Orthorhombic Lu2Cr4Si3P2 from first principles

The starting structure is that of Sc2Cr4Si5 (Ibam), with Sc replaced by Lu, and the Si on one of its sites replaced by P.

Method
VASP relaxed the atoms and the lattice in PBE, with PBE PAW potentials (Si, P, Cr_pv, Lu_3), a 520 eV cutoff, Gaussian smearing of 0.1 eV and 5×5×5 k-points along the computed cell's own vectors. The spins are collinear and spin–orbit coupling is left out, so no moment has an orbital part. An atom's moment is the part within a sphere round it, so the atoms' moments needn't add up to the cell's. In a test, such moments on V to Ni lay typically 0.2 to 0.4 μB from measured ordered moments. In a test, a search of spin orders like the one below ended with antiparallel spins for three in four known antiferromagnets, and with parallel ones for seven in eight ferromagnets.

Computing times, on virtual CPUs of a shared server
Method | k-points | Work | Runs | Total CPU time
PBE (VASP) | 5×5×5 | 1 cell of 22 atoms, relaxed | 6 | 8.1 h
A total includes any relaxation, mostly from another method's geometry, and further runs for band edges, spin states, other properties or references, whose cells and meshes can differ.

The PBE formation energy is against the pure elements, each relaxed by the same method, and has no fitted corrections. In a test on known compounds, such values lay typically 0.05 eV per atom from measured enthalpies, and over 0.18 in one case of ten. It doesn't show whether the crystal is stable against other compounds.

Results
Property | Method and value
Net spin moment of the 22-atom cell | PBE gives 0.00 μB
Formation energy | PBE gives −0.488 eV/atom
Volume | PBE gives 14.09 Å³ per atom

In PBE the state given has antiparallel spins that cancel, and no gap or one of under 0.1 eV. Its spins started with sizes of 3 μB on some of the Cr. The crystal was first relaxed from a start with parallel spins, and two other patterns of signs were then tried at that geometry. The lower lay 1 meV per atom of Cr below the first state, so it was relaxed in its turn and is the one given. The first had parallel spins, with a net moment of 1.90 μB for this cell. So small a difference leaves the true order open. The relaxation kept the symmetry of the atoms and their starting spins. Any distortions of under 0.02 Å were then averaged out.

Structure
The crystal is orthorhombic (Ibam). Its 22-atom cell in POSCAR format:
Lu2Cr4Si3P2
1.0
0 0 5.0616
7.5792 0 0
-3.7896 8.081 2.5308
Si P Cr Lu
6 4 8 4
Direct
0.25 0 0
0.7092 0.9995 0.5817
0.2908 0.0005 0.4183
0.7908 0.4178 0.4183
0.75 0 0
0.2092 0.5822 0.5817
0.4337 0.4962 0.1325
0.5663 0.5038 0.8675
0.0663 0.3636 0.8675
0.9337 0.6364 0.1325
0.5624 0.6876 0.3752
0.0624 0.6876 0.3752
0.4376 0.3124 0.6248
0.0559 0.6788 0.8882
0.9441 0.3212 0.1118
0.4441 0.7906 0.1118
0.5559 0.2094 0.8882
0.9376 0.3124 0.6248
0.3586 0.2679 0.2828
0.8586 0.0149 0.2828
0.1414 0.9851 0.7172
0.6414 0.7321 0.7172

Spin moments in μB, in the same order of atoms:
PBE: 0.00 0.00 0.00 0.00 0.00 0.00 0.00 0.00 0.00 0.00 0.00 0.00 0.00 0.75 −0.75 0.75 −0.75 0.00 0.02 −0.02 0.02 −0.02